Relaxed structures: ZnO

In ZnO, a fraction x of the Zn atoms was replaced by Mg. Every composition used one cell of 8 atoms with 4 of these sites, and the atoms and the lattice relaxed.

MgZn3O4 (P-43m), relaxed in PBEsol (VASP):
{"group": "P-43m", "cell": {"a": 4.559}, "sites": [["Mg", "1a", 0, 0, 0], ["O", "4e", 0.2489, 0.2489, 0.2489], ["Zn", "3c", 0, 0.5, 0.5]]}

MgZn3O4 (P-43m), relaxed in LDA (GPAW):
{"group": "P-43m", "cell": {"a": 4.484}, "sites": [["Mg", "1a", 0, 0, 0], ["O", "4e", 0.2502, 0.2502, 0.2502], ["Zn", "3c", 0, 0.5, 0.5]]}

Mg3ZnO4 (P-43m), relaxed in PBEsol (VASP):
{"group": "P-43m", "cell": {"a": 4.564}, "sites": [["Mg", "3d", 0, 0, 0.5], ["O", "4e", 0.2482, 0.2482, 0.7518], ["Zn", "1b", 0.5, 0.5, 0.5]]}

Mg3ZnO4 (P-43m), relaxed in LDA (GPAW):
{"group": "P-43m", "cell": {"a": 4.505}, "sites": [["Mg", "3d", 0, 0, 0.5], ["O", "4e", 0.2495, 0.2495, 0.7505], ["Zn", "1b", 0.5, 0.5, 0.5]]}
